Relaxed structures from a DFT study of Sb on Si's site in HfSiO4 (I41/amd)

They can include metastable forms and reference structures, such as a clean host or a free molecule. Learned potentials proposed many of the starting structures, and made any amorphous part.

A periodic cell (Hf42O168SbSi41, charge +1), relaxed in r2SCAN:
252
Lattice="-13.1625 0 5.9708 -6.5812 -13.1625 0 3.2906 3.2906 14.927" pbc="T T T"
O -4.512 -8.204 0.321
Si -3.288 -4.935 0.744
O -6.586 -12.825 0.945
O -6.584 -10.208 0.941
O -9.835 -12.726 1.833
O -3.295 -6.153 1.824
O -3.283 -3.719 1.826
Sb -6.586 -11.515 2.238
Si -6.579 -4.904 2.244
Hf -3.288 -1.647 2.241
O -7.791 -8.264 2.644
O -5.373 -8.262 2.644
O -1.207 -1.609 2.647
O -5.358 -1.631 2.656
O -11.979 -11.516 3.319
O -7.795 -4.926 3.32
O -5.362 -4.923 3.318
O -7.891 -11.516 3.535
Si -6.582 -8.234 3.737
Hf -9.87 -4.938 3.731
Hf -3.29 -4.934 3.731
Si -6.577 -1.639 3.734
Hf -9.97 -11.516 3.783
O -9.862 -7.016 4.143
O -3.303 -7.013 4.139
O -9.863 -2.864 4.14
O -3.278 -2.855 4.142
O -9.893 -9.448 4.157
O -3.309 -0.423 4.157
O -13.169 -9.458 4.811
O -6.582 -9.454 4.824
O -13.163 -7.031 4.809
O -6.582 -7.011 4.805
O -6.579 -2.857 4.811
O -6.584 -0.424 4.815
O 0 -0.418 4.826
Hf -13.195 -11.523 5.239
Si -9.875 -8.226 5.231
Hf -13.161 -4.976 5.214
Hf -6.583 -4.929 5.221
Si -9.869 -1.648 5.219
Si -3.29 -1.645 5.231
Hf -6.583 -11.517 5.375
O -17.692 -11.518 5.623
O -15.254 -11.519 5.646
O -11.091 -4.944 5.636
O -8.657 -4.936 5.636
O -4.508 -4.929 5.631
O -2.074 -4.931 5.63
O -11.115 -11.516 5.658
O -8.675 -11.514 5.714
O -15.244 -8.242 6.305
O -11.092 -8.225 6.309
O -8.657 -8.232 6.308
O -4.51 -8.233 6.303
O -11.09 -1.667 6.294
O -8.659 -1.634 6.306
O -4.508 -1.647 6.308
O -2.072 -1.637 6.309
Si -16.477 -11.518 6.714
Hf -13.165 -8.24 6.718
Hf -6.585 -8.211 6.724
Si -9.874 -4.937 6.716
Si -3.291 -4.93 6.708
Hf -13.158 -1.746 6.671
Hf -6.581 -1.649 6.719
Si -9.905 -11.513 6.755
O -13.165 -10.307 7.135
O -13.166 -6.176 7.129
O -6.585 -6.149 7.122
O -13.161 -3.755 7.133
O -6.588 -3.718 7.124
O -6.583 0.426 7.136
O -6.582 -10.298 7.173
O 0.001 0.428 7.173
O -16.502 -10.308 7.803
O -9.901 -10.294 7.825
O -9.873 -6.151 7.798
O -3.292 -6.148 7.782
O -9.879 -3.718 7.795
O -3.29 -3.715 7.79
O -9.918 0.435 7.805
O -3.32 0.43 7.824
Si -13.141 -11.522 8.213
Hf -16.453 -8.224 8.207
Hf -9.877 -8.221 8.218
Hf -3.289 -8.223 8.195
Si -13.163 -4.97 8.215
Si -6.586 -4.933 8.205
Hf -9.869 -1.649 8.21
Hf -3.292 -1.64 8.216
Si 0.005 1.647 8.255
O -14.384 -8.24 8.624
O -11.951 -8.232 8.626
O -7.799 -8.222 8.622
O -5.367 -8.222 8.62
O -11.952 -1.61 8.616
O -7.8 -1.64 8.623
O -5.368 -1.644 8.622
O -1.212 -1.646 8.622
O -14.357 -11.519 9.291
O -11.937 -11.517 9.301
O -14.38 -4.951 9.288
O -11.947 -4.95 9.29
O -7.801 -4.932 9.285
O -5.368 -4.933 9.277
O -1.217 1.646 9.313
O 1.231 1.646 9.305
O -18.441 -11.519 9.505
Hf -9.869 -11.511 9.721
Si -13.167 -8.234 9.704
Si -6.582 -8.224 9.701
Hf -9.872 -4.934 9.702
Hf -3.291 -4.919 9.679
Si -13.161 -1.638 9.71
Si -6.583 -1.641 9.703
Si 0.004 -1.645 9.703
Hf -16.361 -11.518 9.754
O -16.437 -9.448 10.124
O -9.868 -9.436 10.126
O -9.874 -7.005 10.117
O -3.293 -6.999 10.088
O -9.882 -2.857 10.112
O -3.29 -2.848 10.106
O -9.851 -0.426 10.126
O -3.285 -0.419 10.122
O -13.163 -9.448 10.787
O -6.583 -9.441 10.783
O -13.168 -7.015 10.781
O -6.585 -7.007 10.78
O -13.161 -2.861 10.776
O -6.585 -2.857 10.781
O -6.579 -0.424 10.783
O 0.004 -0.429 10.783
Si -3.297 -8.222 11.145
Si -16.454 -8.225 11.195
Si -9.874 -8.218 11.199
Hf -13.161 -4.943 11.193
Hf -6.583 -4.929 11.186
Si -9.869 -1.647 11.201
Si -3.287 -1.638 11.194
Hf -6.549 1.645 11.21
Hf 0.008 1.643 11.207
O -15.209 -11.521 11.624
O -11.088 -4.934 11.606
O -8.656 -4.933 11.603
O -4.51 -4.897 11.577
O -2.071 -4.899 11.577
O 2.082 1.607 11.592
O -4.492 1.655 11.617
O -2.063 1.656 11.619
O -17.651 -11.522 11.683
O -4.513 -8.222 12.229
O -15.238 -8.221 12.274
O -11.089 -8.22 12.279
O -8.657 -8.218 12.28
O -8.652 -1.65 12.28
O -11.087 -1.64 12.279
O -4.503 -1.634 12.274
O -2.071 -1.637 12.274
Si -3.29 -4.898 12.648
Hf -13.162 -8.226 12.688
Hf -6.598 -8.222 12.679
Si -9.871 -4.935 12.684
Hf -13.16 -1.66 12.696
Hf -6.578 -1.646 12.688
Hf 0.003 -1.648 12.685
Si -9.836 1.641 12.72
Si -3.276 1.661 12.696
O -13.146 -10.301 13.104
O -6.567 -10.298 13.101
O -13.159 -6.152 13.093
O -6.574 -6.152 13.095
O -13.159 -3.721 13.094
O -6.582 -3.718 13.094
O -6.563 0.429 13.103
O 0.003 0.428 13.1
O -3.292 -6.132 13.686
O -3.289 -3.691 13.748
O -16.415 -10.301 13.784
O -9.862 -10.287 13.774
O -9.869 -6.151 13.765
O -9.868 -3.722 13.766
O -9.833 0.422 13.791
O -3.279 0.444 13.771
Hf -3.298 -8.225 14.027
Hf -9.878 -8.218 14.182
Si -13.159 -4.938 14.175
Si -6.581 -4.934 14.173
Hf -9.864 -1.655 14.186
Hf -3.286 -1.61 14.17
Si -6.564 1.645 14.183
Si 0.006 1.645 14.179
O -14.379 -8.224 14.587
O -11.947 -8.223 14.594
O -7.797 -8.224 14.599
O -5.355 -8.225 14.58
O -7.788 -1.653 14.594
O -11.943 -1.65 14.593
O -5.355 -1.644 14.593
O -1.215 -1.639 14.592
O -14.377 -4.934 15.247
O -5.36 -4.915 15.248
O -11.944 -4.936 15.255
O -7.791 -4.947 15.261
O -7.778 1.642 15.261
O -5.35 1.647 15.264
O 1.226 1.623 15.253
O -1.205 1.659 15.265
Hf -3.291 -4.835 15.62
Si -13.166 -8.226 15.669
Si -6.575 -8.226 15.667
Hf -9.871 -4.938 15.667
Si -6.572 -1.649 15.672
Hf -9.851 1.63 15.674
Hf -3.283 1.66 15.678
O -16.454 -9.45 16.069
O -9.881 -9.437 16.089
O -9.883 -7.008 16.087
O -9.866 -2.875 16.084
O -3.288 -2.828 16.088
O -9.867 -0.447 16.087
O -3.285 -0.406 16.088
O -13.165 -9.443 16.75
O -13.168 -7.01 16.749
O -6.545 -7.017 16.761
O -13.159 -2.861 16.752
O -6.569 -2.867 16.753
O -6.573 -0.435 16.754
Si -9.901 -8.222 17.163
Hf -13.161 -4.933 17.155
Hf -6.583 -4.934 17.166
Si -9.868 -1.662 17.165
Hf -6.569 1.641 17.16
O -8.653 -4.952 17.578
O -11.088 -4.946 17.575
O -8.644 1.607 17.557
O -4.5 1.653 17.581
O -15.243 -8.223 18.199
O -11.109 -8.226 18.249
O -11.084 -1.663 18.246
O -8.652 -1.667 18.245
Hf -13.166 -8.227 18.647
Si -9.862 1.607 18.63
Si -9.873 -4.954 18.654
O -13.174 -6.155 19.067
O -13.157 -3.72 19.065
O -6.589 2.862 19.068
O -9.863 0.397 19.725
O -9.866 2.842 19.664
Si -13.163 -4.936 20.143
O -11.942 -1.652 20.564

A periodic cell (Hf42O168SbSi41, charge -1), relaxed in r2SCAN:
252
Lattice="-13.1625 0 5.9708 -6.5812 -13.1625 0 3.2906 3.2906 14.927" pbc="T T T"
O -4.515 -8.226 0.345
O -7.133 -12.874 0.738
Si -3.297 -4.943 0.748
O -6.582 -10.344 1.044
O -9.841 -12.738 1.786
O -3.295 -6.159 1.828
O -3.31 -3.73 1.833
Sb -6.204 -11.887 2.239
Si -6.585 -4.952 2.234
Hf -3.278 -1.642 2.222
O -7.798 -8.239 2.645
O -5.355 -1.644 2.65
O -1.224 -1.633 2.648
O -5.366 -8.256 2.693
O -11.934 -11.524 3.321
O -7.801 -4.933 3.316
O -5.371 -4.928 3.318
O -7.753 -11.519 3.432
Hf -9.799 -11.514 3.739
O -5.226 -10.957 3.747
Hf -9.872 -4.94 3.731
Hf -3.301 -4.923 3.729
Si -6.57 -1.643 3.73
Si -6.603 -8.222 3.752
O -9.872 -7.009 4.148
O -9.873 -2.868 4.147
O -3.291 -2.853 4.143
O -3.292 -0.422 4.134
O -9.869 -9.437 4.158
O -3.301 -6.981 4.16
O -13.171 -9.452 4.813
O -13.169 -7.025 4.812
O -6.581 -6.97 4.799
O -6.577 -2.855 4.811
O -6.58 -0.429 4.813
O 0.059 -0.405 4.801
O -6.734 -9.349 4.919
Hf -13.157 -11.518 5.222
Si -9.881 -8.219 5.234
Hf -13.17 -4.966 5.23
Hf -6.585 -4.924 5.221
Si -9.874 -1.642 5.217
Si -3.29 -1.632 5.218
Hf -6.552 -11.434 5.296
O -17.687 -11.578 5.649
O -15.246 -11.516 5.646
O -11.095 -11.515 5.647
O -11.093 -4.94 5.638
O -8.66 -4.929 5.639
O -4.513 -4.916 5.639
O -2.078 -4.92 5.64
O -8.66 -11.498 5.676
O -15.245 -8.229 6.305
O -11.105 -8.225 6.306
O -8.688 -8.18 6.34
O -4.508 -8.238 6.301
O -11.095 -1.617 6.288
O -8.66 -1.637 6.301
O -4.505 -1.633 6.301
O -2.072 -1.627 6.296
Hf -13.2 -1.67 6.605
Si -16.462 -11.52 6.733
Si -9.885 -11.506 6.73
Hf -13.174 -8.233 6.722
Hf -6.602 -8.197 6.727
Si -9.877 -4.927 6.718
Si -3.296 -4.924 6.716
Hf -6.584 -1.636 6.718
O -13.162 -10.298 7.136
O -13.166 -6.166 7.135
O -6.587 -6.133 7.13
O -13.187 -3.745 7.108
O -6.589 -3.702 7.132
O -6.584 0.433 7.139
O -6.578 -10.28 7.175
O -0.018 0.425 7.159
O -16.466 -10.292 7.803
O -9.882 -10.291 7.812
O -9.886 -6.137 7.806
O -3.302 -6.142 7.793
O -9.876 -3.707 7.792
O -3.294 -3.707 7.795
O -9.831 0.442 7.839
O -3.299 0.439 7.811
Si -13.157 -11.51 8.217
Hf -16.46 -8.233 8.228
Hf -9.881 -8.216 8.217
Hf -3.289 -8.224 8.217
Si -13.174 -4.94 8.205
Si -6.589 -4.918 8.21
Hf -9.883 -1.628 8.21
Hf -3.29 -1.634 8.208
Si 0.006 1.644 8.227
O -14.376 -8.209 8.616
O -11.949 -8.222 8.632
O -7.802 -8.213 8.63
O -5.364 -8.217 8.627
O -11.957 -1.677 8.581
O -1.22 -1.652 8.619
O -7.803 -1.638 8.627
O -5.367 -1.637 8.622
O -14.353 -11.492 9.314
O -11.932 -11.511 9.29
O -14.387 -4.932 9.288
O -11.956 -4.926 9.285
O -7.807 -4.922 9.287
O -5.372 -4.925 9.284
O -1.21 1.648 9.305
O 1.232 1.637 9.287
Hf -9.864 -11.509 9.71
Si -13.169 -8.216 9.706
Si -6.582 -8.225 9.703
Hf -9.882 -4.922 9.7
Hf -3.297 -4.929 9.693
Si -0.003 -1.653 9.697
Si -13.158 -1.628 9.686
Si -6.584 -1.637 9.702
Hf -16.429 -11.472 9.815
O -16.305 -9.398 10.146
O -9.875 -9.435 10.122
O -9.881 -6.999 10.121
O -3.293 -7.009 10.101
O -3.295 -2.854 10.108
O -9.883 -2.849 10.117
O -9.901 -0.415 10.133
O -3.288 -0.423 10.12
O -13.162 -9.428 10.791
O -6.586 -9.445 10.778
O -13.174 -6.997 10.783
O -6.591 -7.005 10.777
O -6.586 -2.853 10.781
O -13.164 -2.844 10.774
O -6.577 -0.421 10.781
O -0.004 -0.437 10.774
Hf -13.136 -11.506 11.192
Si -16.435 -8.192 11.213
Si -9.883 -8.218 11.197
Si -3.285 -8.228 11.178
Hf -13.172 -4.919 11.191
Hf -6.591 -4.927 11.19
Si -9.878 -1.637 11.204
Si -3.293 -1.644 11.194
Hf 0.007 1.639 11.188
O -15.199 -11.514 11.646
O -11.098 -4.929 11.606
O -8.669 -4.925 11.6
O -4.515 -4.918 11.591
O -2.083 -4.923 11.591
O -4.495 1.646 11.608
O -2.068 1.652 11.612
O -17.638 -11.617 11.778
O -4.523 -8.229 12.232
O -15.234 -8.18 12.309
O -11.097 -8.218 12.276
O -8.668 -8.224 12.276
O -11.08 -1.651 12.298
O -2.077 -1.655 12.272
O -8.652 -1.641 12.274
O -4.51 -1.647 12.272
Hf -13.162 -8.213 12.696
Hf -6.606 -8.211 12.679
Si -9.88 -4.94 12.685
Si -3.299 -4.925 12.674
Hf -0.008 -1.658 12.683
Hf -13.157 -1.625 12.678
Hf -6.58 -1.641 12.688
Si -3.283 1.641 12.692
Si -9.807 1.62 12.758
O -13.138 -10.292 13.103
O -6.561 -10.307 13.104
O -13.161 -6.141 13.099
O -6.626 -6.125 13.066
O -13.164 -3.708 13.096
O -6.585 -3.709 13.101
O -6.559 0.432 13.101
O -0.035 0.418 13.068
O -3.307 -6.151 13.725
O -16.395 -10.303 13.802
O -9.877 -10.303 13.767
O -9.882 -6.158 13.763
O -9.87 -3.729 13.769
O -3.293 -3.718 13.761
O -9.774 0.409 13.833
O -3.287 0.421 13.764
Hf -3.369 -8.258 14.109
Hf -9.88 -8.233 14.187
Si -13.165 -4.924 14.177
Si -6.591 -4.933 14.174
Hf -9.868 -1.664 14.196
Hf -3.291 -1.663 14.188
Si -0.022 1.62 14.162
Si -6.557 1.65 14.176
O -5.456 -8.081 14.488
O -14.377 -8.219 14.604
O -11.95 -8.22 14.598
O -7.835 -8.232 14.608
O -11.945 -1.653 14.596
O -7.792 -1.66 14.597
O -5.363 -1.65 14.593
O -1.219 -1.648 14.591
O -5.374 -4.943 15.249
O 1.18 1.493 15.232
O -1.232 1.65 15.245
O -14.383 -4.931 15.254
O -11.95 -4.933 15.259
O -7.804 -4.945 15.26
O -5.346 1.641 15.26
O -7.767 1.652 15.255
Si -13.162 -8.225 15.682
Si -6.583 -8.211 15.655
Hf -9.876 -4.954 15.673
Hf -3.297 -5.011 15.666
Si -6.576 -1.657 15.674
Hf -9.848 1.623 15.675
Hf -3.283 1.638 15.676
O -16.444 -9.454 16.088
O -9.884 -9.45 16.093
O -9.882 -7.019 16.093
O -9.872 -2.889 16.089
O -3.29 -2.881 16.089
O -9.878 -0.464 16.094
O -3.291 -0.439 16.085
O -13.156 -9.447 16.752
O -13.157 -7.008 16.758
O -6.57 -7.016 16.762
O -13.168 -2.868 16.751
O -6.579 -2.873 16.753
O -6.571 -0.44 16.752
Si -9.864 -8.235 17.177
Hf -13.171 -4.942 17.167
Hf -6.576 -4.949 17.168
Si -9.875 -1.676 17.171
Hf -6.562 1.638 17.153
O -8.632 1.548 17.515
O -11.08 1.586 17.545
O -11.095 -4.947 17.582
O -8.657 -4.949 17.582
O -4.495 1.635 17.579
O -15.229 -8.21 18.218
O -11.094 -1.676 18.246
O -8.657 -1.675 18.247
O -11.089 -8.231 18.253
Si -9.843 1.577 18.591
Hf -13.173 -8.236 18.672
Si -9.876 -4.95 18.658
O -6.571 2.85 19.049
O -13.181 -6.16 19.081
O -13.175 -3.731 19.072
O -9.773 2.827 19.573
O -9.869 0.387 19.701
Si -13.176 -4.943 20.16
O -11.956 -1.659 20.561

A periodic cell (Hf42O168SbSi41, charge -3), relaxed in r2SCAN:
252
Lattice="-13.1625 0 5.9708 -6.5812 -13.1625 0 3.2906 3.2906 14.927" pbc="T T T"
O -4.474 -8.089 0.284
O -6.1 -10.169 0.716
Si -3.287 -4.924 0.746
O -6.56 -12.669 1.048
O -3.274 -6.142 1.824
O -3.289 -3.71 1.824
O -9.942 -12.745 1.866
Sb -7.264 -10.925 2.207
Si -6.578 -4.941 2.222
Hf -3.289 -1.601 2.254
O -5.37 -8.209 2.61
O -7.85 -7.993 2.617
O -5.375 -1.675 2.649
O -1.224 -1.612 2.691
O -5.363 -4.953 3.302
O -7.798 -4.95 3.299
O -11.99 -11.556 3.392
O -7.956 -12.079 3.717
Si -6.632 -8.374 3.656
Hf -9.873 -4.949 3.728
Hf -3.283 -4.946 3.714
Si -6.581 -1.672 3.739
Hf -9.914 -11.573 3.849
O -3.282 -7.011 4.142
O -9.872 -2.879 4.143
O -9.827 -9.447 4.178
O -9.913 -7.005 4.17
O -3.283 -2.896 4.163
O -3.455 -0.48 4.199
O -13.161 -9.439 4.815
O -6.574 -7.085 4.765
O -13.173 -6.999 4.825
O -6.583 -2.897 4.805
O -6.59 -0.459 4.827
O -6.605 -9.451 4.909
O 0.119 -0.539 4.923
Hf -6.589 -11.594 5.215
Hf -13.18 -11.527 5.244
Si -9.871 -8.226 5.244
Hf -6.581 -5.018 5.191
Hf -13.16 -4.902 5.248
Si -9.872 -1.654 5.214
Si -3.321 -1.692 5.25
O -17.577 -11.645 5.525
O -8.655 -4.957 5.629
O -4.51 -4.952 5.627
O -11.085 -4.93 5.641
O -2.068 -4.946 5.632
O -15.21 -11.511 5.659
O -11.12 -11.518 5.7
O -8.681 -11.433 5.802
O -15.22 -8.237 6.291
O -11.095 -8.238 6.317
O -8.674 -8.206 6.341
O -4.482 -8.229 6.316
O -8.658 -1.652 6.296
O -4.521 -1.705 6.346
O -11.083 -1.64 6.292
O -2.087 -1.645 6.31
Si -16.469 -11.534 6.705
Hf -6.575 -8.259 6.689
Hf -13.162 -8.225 6.729
Si -9.868 -4.933 6.715
Si -3.29 -4.943 6.698
Hf -6.597 -1.667 6.719
Hf -13.162 -1.47 6.721
Si -9.918 -11.493 6.797
O -13.165 -10.303 7.148
O -6.59 -6.167 7.099
O -13.157 -6.147 7.137
O -13.165 -3.701 7.127
O -6.601 -3.735 7.115
O -6.591 0.416 7.147
O -6.566 -10.294 7.186
O -0.009 0.403 7.171
O -16.507 -10.296 7.754
O -3.279 -6.155 7.777
O -9.881 -6.144 7.803
O -9.863 -3.716 7.793
O -3.286 -3.726 7.782
O -9.881 0.42 7.791
O -3.343 0.43 7.845
O -9.953 -10.286 7.88
Si -13.193 -11.524 8.228
Hf -16.489 -8.239 8.196
Hf -9.863 -8.217 8.233
Hf -3.274 -8.234 8.195
Si -6.593 -4.954 8.182
Si -13.159 -4.912 8.2
Hf -9.892 -1.629 8.207
Hf -3.299 -1.638 8.218
Si -0.007 1.638 8.224
O -14.386 -8.23 8.623
O -11.946 -8.214 8.636
O -7.796 -8.224 8.633
O -5.343 -8.222 8.628
O -7.809 -1.657 8.619
O -5.375 -1.656 8.635
O -11.945 -1.638 8.625
O -1.222 -1.649 8.629
O -5.368 -4.949 9.244
O -14.401 -11.518 9.301
O -11.968 -11.526 9.309
O -14.373 -4.946 9.285
O -11.942 -4.939 9.287
O -7.802 -4.948 9.274
O -1.23 1.636 9.304
O 1.217 1.627 9.3
O -18.558 -11.608 9.438
Hf -16.625 -11.529 9.713
Hf -9.891 -11.505 9.738
Si -13.172 -8.227 9.703
Si -6.568 -8.229 9.697
Hf -9.875 -4.931 9.7
Hf -3.29 -4.925 9.657
Si -13.151 -1.649 9.715
Si -6.597 -1.649 9.701
Si -0.003 -1.64 9.702
O -16.478 -9.442 10.106
O -9.854 -7.001 10.131
O -3.263 -6.993 10.084
O -9.88 -2.874 10.122
O -3.284 -2.841 10.09
O -9.867 -0.45 10.127
O -3.295 -0.418 10.13
O -9.853 -9.43 10.154
O -6.584 -9.451 10.767
O -13.154 -9.44 10.785
O -13.161 -7.013 10.782
O -6.575 -7.001 10.761
O -13.168 -2.908 10.758
O -6.601 -2.867 10.775
O -6.588 -0.438 10.785
O -0.003 -0.428 10.786
Hf -13.199 -11.517 11.178
Si -16.446 -8.233 11.187
Si -9.852 -8.211 11.224
Si -3.272 -8.217 11.157
Hf -13.16 -4.945 11.186
Hf -6.586 -4.944 11.172
Si -9.869 -1.658 11.203
Si -3.287 -1.641 11.191
Hf 0.004 1.656 11.196
O -2.07 -4.869 11.547
O -4.516 -4.837 11.511
O -15.22 -11.522 11.64
O -11.085 -4.951 11.617
O -8.657 -4.922 11.605
O -2.078 1.645 11.62
O 2.084 1.636 11.588
O -4.513 1.66 11.621
O -17.664 -11.54 11.69
O -4.505 -8.242 12.186
O -15.22 -8.238 12.264
O -11.072 -8.209 12.286
O -8.638 -8.211 12.307
O -11.062 -1.686 12.309
O -8.646 -1.656 12.276
O -4.506 -1.642 12.265
O -2.068 -1.639 12.266
Si -3.31 -4.873 12.595
Hf -13.129 -8.233 12.692
Hf -6.548 -8.225 12.717
Si -9.865 -4.94 12.694
Hf -13.152 -1.659 12.693
Hf -6.579 -1.645 12.683
Hf 0.011 -1.635 12.683
Si -9.846 1.633 12.712
Si -3.294 1.662 12.697
O -13.147 -10.3 13.104
O -6.589 -10.318 13.078
O -13.144 -6.16 13.098
O -6.595 -6.124 13.058
O -13.151 -3.73 13.094
O -6.558 -3.707 13.1
O -6.57 0.423 13.103
O 0.018 0.429 13.108
O -3.376 -6.122 13.565
O -3.294 -3.683 13.71
O -16.424 -10.31 13.787
O -9.85 -10.288 13.779
O -9.844 -6.151 13.781
O -9.871 -3.725 13.773
O -9.843 0.417 13.795
O -3.295 0.439 13.767
Hf -3.221 -8.208 14.131
Hf -9.744 -8.22 14.227
Si -13.145 -4.944 14.172
Si -6.581 -4.937 14.167
Hf -9.868 -1.653 14.188
Hf -3.283 -1.623 14.178
Si -6.567 1.643 14.175
Si 0.005 1.655 14.185
O -5.341 -8.223 14.436
O -14.344 -8.222 14.578
O -11.895 -8.224 14.597
O -11.943 -1.649 14.604
O -7.794 -1.643 14.589
O -5.362 -1.641 14.592
O -1.206 -1.63 14.582
O -7.681 -8.21 14.651
O -5.363 -4.997 15.239
O -14.368 -4.936 15.236
O -7.803 -4.887 15.239
O -11.932 -4.935 15.256
O -7.781 1.64 15.256
O -5.35 1.646 15.255
O -1.22 1.632 15.252
O 1.213 1.684 15.266
Hf -3.25 -4.909 15.556
Si -13.123 -8.223 15.657
Hf -9.854 -4.938 15.684
Si -6.58 -1.641 15.669
Hf -9.865 1.643 15.672
Hf -3.274 1.652 15.684
Si -6.336 -8.162 15.785
O -3.259 -2.818 16.026
O -16.414 -9.44 16.058
O -9.842 -9.441 16.106
O -9.846 -7.005 16.115
O -9.873 -2.863 16.088
O -9.864 -0.438 16.091
O -3.294 -0.413 16.089
O -13.141 -9.445 16.733
O -13.143 -7.003 16.733
O -13.159 -2.861 16.741
O -6.607 -2.85 16.748
O -6.572 -0.424 16.745
O -6.854 -6.943 16.806
Hf -13.158 -4.935 17.149
Si -9.855 -8.228 17.189
Hf -6.598 -4.938 17.175
Si -9.868 -1.649 17.173
Hf -6.571 1.644 17.157
O -11.091 -4.938 17.583
O -8.672 -4.89 17.59
O -8.645 1.622 17.555
O -4.502 1.639 17.578
O -15.204 -8.217 18.186
O -11.097 -8.226 18.241
O -11.089 -1.647 18.241
O -8.651 -1.647 18.247
Hf -13.149 -8.24 18.647
Si -9.861 1.625 18.64
Si -9.881 -4.921 18.673
O -13.12 -3.709 19.037
O -6.546 2.832 19.035
O -13.172 -6.143 19.062
O -9.876 0.416 19.713
O -9.84 2.856 19.675
Si -13.132 -4.913 20.127
O -11.946 -1.646 20.561
